Orthorhombic LaYIn2S6 from first principles

LaYIn2S6 was modelled from YInO3 (Pnma) by replacing O by S, then replacing 50% of the Y by La in an ordered pattern.

Our DFT code relaxed the cell in r2SCAN, with our DFT code's soft PAW datasets, plane waves to 500 eV, Gaussian smearing of 0.02 eV. That geometry also served for the hybrid HSE06 (our DFT code). A copy was also relaxed with PBEsol (our DFT code).

Computing times, on virtual CPUs of a shared AMD EPYC server
Method | k-points | One run
r2SCAN (our DFT code) | 3×2×4 | 80 s on 1 CPU
PBEsol (our DFT code) | 3×2×4 | 43 s on 1 CPU
mBEEF (VASP) | 3×2×4 | not given
r2SCAN+SOC (our DFT code) | 3×2×4 | 56 s on 4 CPUs
Hartree-Fock (our DFT code) | 2×1×2 | 1.8 min on 1 CPU
HSE06 (our DFT code) | 2×1×2 | 60 s on 1 CPU
One run is the wall time to compute the 20-atom cell from scratch, at fixed geometry with those k-points, plus any analysis of its bands, orbitals and charges, which differs between methods.

The formation energy's elemental references include the S8 molecule.

Orthorhombic, Pmn21 (No. 31), with a = 9.648 Å, b = 7.206 Å, c = 6.578 Å
S 2a (0, 0.794, 0.157), 2a (0, 0.303, 0.366), 4b (0.315, 0.078, 0.171), 4b (0.320, 0.558, 0.313)
La 2a (0, 0.151, 0.960)
Y 2a (0, 0.647, 0.545)
In 4b (0.251, 0.249, 0.503)

La has 8 S at 2.88 to 3.38 Å; Y has 6 S at 2.74 to 2.88 Å; In has 6 S at 2.56 to 2.68 Å.

Property | r2SCAN | HSE06 | PBEsol
Band gap (eV) | 2.01 | 2.48 | 1.59
Formation energy (eV/atom) | −1.609 | n/a | −1.371
Volume per atom (Å³) | 22.87 | n/a | 22.12
Mean static permittivity | 22.1 | n/a | 23.8
Harmonic-mean electron mass (m_e) | 0.817 | n/a | 0.675
Harmonic-mean hole mass (m_e) | 0.63 | n/a | 0.54

In r2SCAN the gap is direct; the valence edge is mainly S p; the conduction edge is mainly In s and S p. Hartree-Fock typically makes a semiconductor's gap 5.9 eV too wide. Hartree-Fock in our DFT code disagrees on the band gap, giving 8.74 eV.

At 0 K, r2SCAN finds a vibration that is very soft or unstable.